Relaxed structures: CoPd

Shear strain was applied to CoPd between [001] and [010]. The strain is the decrease of the right angle between them, in hundredths of a radian. Indices refer to the conventional cell of the ordered crystal (Pm). On the cubic axes of the simpler crystal in which Co and Pd aren't told apart, [001] is of the type <332> and [010] is of the type <110>. Only the atoms relaxed in the strained cells.

CoPd (Pm), spin-polarized, relaxed in PBEsol (VASP):
{"group": "Pm", "cell": {"a": 4.552, "b": 2.636, "c": 8.619, "beta": 100.17}, "sites": [["Co", "1a", 0.2464, 0, 0.7439], ["Co", "1a", 0.4799, 0, 0.5037], ["Co", "1b", 0.0252, 0.5, 0.5117], ["Co", "1b", 0.496, 0.5, 0.9904], ["Pd", "1a", 0.0042, 0, 0.9948], ["Pd", "1a", 0.7541, 0, 0.2594], ["Pd", "1b", 0.2574, 0.5, 0.258], ["Pd", "1b", 0.7368, 0.5, 0.7381]]}

CoPd (Pm), +2.25% shear strain between [001] and [010], spin-polarized, relaxed in PBEsol (VASP):
8
Lattice="-0.8019 -0.009 -4.4803 0.0297 2.6356 0 8.6189 0.0969 0.0026" pbc="T T T"
Pd 1.631 0.028 -3.379
Pd 5.786 1.375 -3.298
Co 8.154 1.417 -2.22
Co 3.956 0.047 -2.149
Pd 2.032 1.348 -1.154
Co 6.243 2.687 -1.101
Co 4.405 1.368 -0.111
Pd 8.6 2.731 -0.017

CoPd (Pm), +4.5% shear strain between [001] and [010], spin-polarized, relaxed in PBEsol (VASP):
8
Lattice="-0.8019 -0.018 -4.4803 0.0593 2.6356 0 8.6189 0.1939 0.0026" pbc="T T T"
Pd 1.632 0.056 -3.381
Pd 5.8 1.43 -3.295
Co 8.17 1.517 -2.221
Co 3.957 0.094 -2.148
Pd 2.048 1.379 -1.156
Co 6.271 2.736 -1.098
Co 4.42 1.418 -0.111
Pd 8.629 2.827 -0.017

CoPd (Pm), +6.75% shear strain between [001] and [010], spin-polarized, relaxed in PBEsol (VASP):
8
Lattice="-0.8019 -0.027 -4.4803 0.089 2.6356 0 8.6189 0.2908 0.0026" pbc="T T T"
Pd 1.633 0.087 -3.386
Pd 5.813 1.484 -3.289
Co 8.185 1.617 -2.223
Co 3.957 0.14 -2.147
Pd 2.064 1.412 -1.161
Co 6.299 2.784 -1.093
Co 4.436 1.467 -0.111
Pd 8.658 2.923 -0.019
